Relaxed structures: Ca2MgNi4Al3

A uniaxial stress strained Ca2MgNi4Al3 along [001]. Positive strain is tensile. The atoms and the rest of the lattice relaxed, so that the only stress is the imposed one.

Ca2MgNi4Al3 (P-4m2), relaxed in r2SCAN (VASP):
{"group": "P-4m2", "cell": {"a": 4.225, "c": 9.64}, "sites": [["Al", "1b", 0.5, 0.5, 0], ["Al", "2g", 0, 0.5, 0.6129], ["Ca", "2g", 0, 0.5, 0.264], ["Mg", "1a", 0, 0, 0], ["Ni", "1c", 0.5, 0.5, 0.5], ["Ni", "1d", 0, 0, 0.5], ["Ni", "2g", 0, 0.5, 0.8614]]}

Ca2MgNi4Al3 (P-4m2), relaxed in PBEsol (VASP):
{"group": "P-4m2", "cell": {"a": 4.204, "c": 9.615}, "sites": [["Al", "1b", 0.5, 0.5, 0], ["Al", "2g", 0, 0.5, 0.6139], ["Ca", "2g", 0, 0.5, 0.2645], ["Mg", "1a", 0, 0, 0], ["Ni", "1c", 0.5, 0.5, 0.5], ["Ni", "1d", 0, 0, 0.5], ["Ni", "2g", 0, 0.5, 0.861]]}

Ca2MgNi4Al3 (P-4m2), -0.8% uniaxial strain along [001], relaxed in r2SCAN (VASP):
{"group": "P-4m2", "cell": {"a": 4.239, "c": 9.559}, "sites": [["Al", "1b", 0.5, 0.5, 0], ["Al", "2g", 0, 0.5, 0.6129], ["Ca", "2g", 0, 0.5, 0.2642], ["Mg", "1a", 0, 0, 0], ["Ni", "1c", 0.5, 0.5, 0.5], ["Ni", "1d", 0, 0, 0.5], ["Ni", "2g", 0, 0.5, 0.8626]]}

Ca2MgNi4Al3 (P-4m2), -0.8% uniaxial strain along [001], relaxed in PBEsol (VASP):
{"group": "P-4m2", "cell": {"a": 4.218, "c": 9.539}, "sites": [["Al", "1b", 0.5, 0.5, 0], ["Al", "2g", 0, 0.5, 0.6137], ["Ca", "2g", 0, 0.5, 0.2647], ["Mg", "1a", 0, 0, 0], ["Ni", "1c", 0.5, 0.5, 0.5], ["Ni", "1d", 0, 0, 0.5], ["Ni", "2g", 0, 0.5, 0.8621]]}

Ca2MgNi4Al3 (P-4m2), +0.8% uniaxial strain along [001], relaxed in r2SCAN (VASP):
{"group": "P-4m2", "cell": {"a": 4.213, "c": 9.713}, "sites": [["Al", "1b", 0.5, 0.5, 0], ["Al", "2g", 0, 0.5, 0.613], ["Ca", "2g", 0, 0.5, 0.2637], ["Mg", "1a", 0, 0, 0], ["Ni", "1c", 0.5, 0.5, 0.5], ["Ni", "1d", 0, 0, 0.5], ["Ni", "2g", 0, 0.5, 0.8604]]}

Ca2MgNi4Al3 (P-4m2), +0.8% uniaxial strain along [001], relaxed in PBEsol (VASP):
{"group": "P-4m2", "cell": {"a": 4.191, "c": 9.692}, "sites": [["Al", "1b", 0.5, 0.5, 0], ["Al", "2g", 0, 0.5, 0.6141], ["Ca", "2g", 0, 0.5, 0.2642], ["Mg", "1a", 0, 0, 0], ["Ni", "1c", 0.5, 0.5, 0.5], ["Ni", "1d", 0, 0, 0.5], ["Ni", "2g", 0, 0.5, 0.8599]]}

Ca2MgNi4Al3 (P-4m2), +1.6% uniaxial strain along [001], relaxed in r2SCAN (VASP):
{"group": "P-4m2", "cell": {"a": 4.2, "c": 9.79}, "sites": [["Al", "1b", 0.5, 0.5, 0], ["Al", "2g", 0, 0.5, 0.6132], ["Ca", "2g", 0, 0.5, 0.2634], ["Mg", "1a", 0, 0, 0], ["Ni", "1c", 0.5, 0.5, 0.5], ["Ni", "1d", 0, 0, 0.5], ["Ni", "2g", 0, 0.5, 0.8594]]}

Ca2MgNi4Al3 (P-4m2), +1.6% uniaxial strain along [001], relaxed in PBEsol (VASP):
{"group": "P-4m2", "cell": {"a": 4.177, "c": 9.769}, "sites": [["Al", "1b", 0.5, 0.5, 0], ["Al", "2g", 0, 0.5, 0.6143], ["Ca", "2g", 0, 0.5, 0.264], ["Mg", "1a", 0, 0, 0], ["Ni", "1c", 0.5, 0.5, 0.5], ["Ni", "1d", 0, 0, 0.5], ["Ni", "2g", 0, 0.5, 0.8589]]}

Ca2MgNi4Al3 (P-4m2), +1.6% uniaxial strain along [001], other dimensions held, relaxed in r2SCAN (VASP):
{"group": "P-4m2", "cell": {"a": 4.226, "c": 9.79}, "sites": [["Al", "1b", 0.5, 0.5, 0], ["Al", "2g", 0, 0.5, 0.6126], ["Ca", "2g", 0, 0.5, 0.264], ["Mg", "1a", 0, 0, 0], ["Ni", "1c", 0.5, 0.5, 0.5], ["Ni", "1d", 0, 0, 0.5], ["Ni", "2g", 0, 0.5, 0.8599]]}

Ca2MgNi4Al3 (P-4m2), +1.6% uniaxial strain along [001], other dimensions held, relaxed in PBEsol (VASP):
{"group": "P-4m2", "cell": {"a": 4.204, "c": 9.769}, "sites": [["Al", "1b", 0.5, 0.5, 0], ["Al", "2g", 0, 0.5, 0.6136], ["Ca", "2g", 0, 0.5, 0.2646], ["Mg", "1a", 0, 0, 0], ["Ni", "1c", 0.5, 0.5, 0.5], ["Ni", "1d", 0, 0, 0.5], ["Ni", "2g", 0, 0.5, 0.8593]]}
